Relaxed structures: ScIn2GaN4

Biaxial strain was applied to ScIn2GaN4 in the (010) plane. Positive strain is tensile. Indices refer to the conventional cell of the ordered crystal (C2/m). On the hexagonal axes of the simpler crystal in which Ga and Sc aren't told apart, (010) is of the type {11-20}. The atoms and the rest of the lattice relaxed, so that the only stress is the imposed one.

ScIn2GaN4 (C2/m), -1.5% biaxial strain in the (010) plane, relaxed in r2SCAN:
{"group": "C2/m", "cell": {"a": 10.417, "b": 3.227, "c": 5.461, "beta": 99.73}, "sites": [["Ga", "2d", 0, 0.5, 0.5], ["In", "4i", 0.2485, 0, 0.7477], ["N", "4i", 0.116, 0, 0.381], ["N", "4i", 0.1188, 0.5, 0.8672], ["Sc", "2a", 0, 0, 0]]}

ScIn2GaN4 (C2/m), -1.5% biaxial strain in the (010) plane, relaxed in PBEsol:
{"group": "C2/m", "cell": {"a": 10.382, "b": 3.222, "c": 5.451, "beta": 99.73}, "sites": [["Ga", "2d", 0, 0.5, 0.5], ["In", "4i", 0.2482, 0, 0.7479], ["N", "4i", 0.1157, 0, 0.381], ["N", "4i", 0.1181, 0.5, 0.868], ["Sc", "2a", 0, 0, 0]]}

ScIn2GaN4 (C2/m), +1.5% biaxial strain in the (010) plane, relaxed in r2SCAN:
{"group": "C2/m", "cell": {"a": 10.735, "b": 3.171, "c": 5.627, "beta": 99.73}, "sites": [["Ga", "2d", 0, 0.5, 0.5], ["In", "4i", 0.2469, 0, 0.7476], ["N", "4i", 0.1147, 0, 0.3858], ["N", "4i", 0.1202, 0.5, 0.8751], ["Sc", "2a", 0, 0, 0]]}

ScIn2GaN4 (C2/m), +1.5% biaxial strain in the (010) plane, relaxed in PBEsol:
{"group": "C2/m", "cell": {"a": 10.699, "b": 3.164, "c": 5.617, "beta": 99.73}, "sites": [["Ga", "2d", 0, 0.5, 0.5], ["In", "4i", 0.2467, 0, 0.7478], ["N", "4i", 0.1143, 0, 0.386], ["N", "4i", 0.1196, 0.5, 0.8762], ["Sc", "2a", 0, 0, 0]]}

ScIn2GaN4 (C2/m), +3% biaxial strain in the (010) plane, relaxed in r2SCAN:
{"group": "C2/m", "cell": {"a": 10.893, "b": 3.148, "c": 5.71, "beta": 99.73}, "sites": [["Ga", "2d", 0, 0.5, 0.5], ["In", "4i", 0.246, 0, 0.7479], ["N", "4i", 0.114, 0, 0.3893], ["N", "4i", 0.1211, 0.5, 0.8805], ["Sc", "2a", 0, 0, 0]]}

ScIn2GaN4 (C2/m), +3% biaxial strain in the (010) plane, relaxed in PBEsol:
{"group": "C2/m", "cell": {"a": 10.857, "b": 3.141, "c": 5.7, "beta": 99.73}, "sites": [["Ga", "2d", 0, 0.5, 0.5], ["In", "4i", 0.2458, 0, 0.7481], ["N", "4i", 0.1136, 0, 0.3895], ["N", "4i", 0.1205, 0.5, 0.8816], ["Sc", "2a", 0, 0, 0]]}

ScIn2GaN4 (C2/m), +3% biaxial strain in the (010) plane, other dimensions held, relaxed in r2SCAN:
{"group": "C2/m", "cell": {"a": 10.893, "b": 3.197, "c": 5.71, "beta": 99.73}, "sites": [["Ga", "2d", 0, 0.5, 0.5], ["In", "4i", 0.2456, 0, 0.7478], ["N", "4i", 0.1143, 0, 0.3884], ["N", "4i", 0.1208, 0.5, 0.8794], ["Sc", "2a", 0, 0, 0]]}

ScIn2GaN4 (C2/m), +3% biaxial strain in the (010) plane, other dimensions held, relaxed in PBEsol:
{"group": "C2/m", "cell": {"a": 10.857, "b": 3.191, "c": 5.7, "beta": 99.73}, "sites": [["Ga", "2d", 0, 0.5, 0.5], ["In", "4i", 0.2454, 0, 0.748], ["N", "4i", 0.1139, 0, 0.3887], ["N", "4i", 0.1202, 0.5, 0.8807], ["Sc", "2a", 0, 0, 0]]}
